Relaxed structures: ZnCO3

Biaxial strain was applied to ZnCO3 in the (10-10) plane. Positive strain is tensile. The atoms and the rest of the lattice relaxed, so that the only stress is the imposed one.

ZnCO3 (R-3c), -1% biaxial strain in the (10-10) plane, relaxed in PBE (Quantum ESPRESSO) (doubtful):
{"group": "C2/c", "cell": {"a": 8.227, "b": 4.665, "c": 5.737, "beta": 118.45}, "sites": [["C", "4e", 0, 0.2507, 0.75], ["O", "4e", 0, 0.0268, 0.25], ["O", "8f", 0.1369, 0.3886, 0.7511], ["Zn", "4d", 0.25, 0.25, 0.5]]}

ZnCO3 (R-3c), -2% biaxial strain in the (10-10) plane, relaxed in PBE (Quantum ESPRESSO) (doubtful):
{"group": "C2/c", "cell": {"a": 8.293, "b": 4.617, "c": 5.696, "beta": 118.77}, "sites": [["C", "4e", 0, 0.2509, 0.75], ["O", "4e", 0, 0.029, 0.25], ["O", "8f", 0.1363, 0.3893, 0.7518], ["Zn", "4d", 0.25, 0.25, 0.5]]}

ZnCO3 (R-3c), -3% biaxial strain in the (10-10) plane, other dimensions held, relaxed in PBE (Quantum ESPRESSO) (doubtful):
{"group": "C2/c", "cell": {"a": 8.161, "b": 4.57, "c": 5.641, "beta": 118.83}, "sites": [["C", "4e", 0, 0.2502, 0.75], ["O", "4e", 0, 0.0319, 0.25], ["O", "8f", 0.1377, 0.3896, 0.7509], ["Zn", "4d", 0.25, 0.25, 0.5]]}
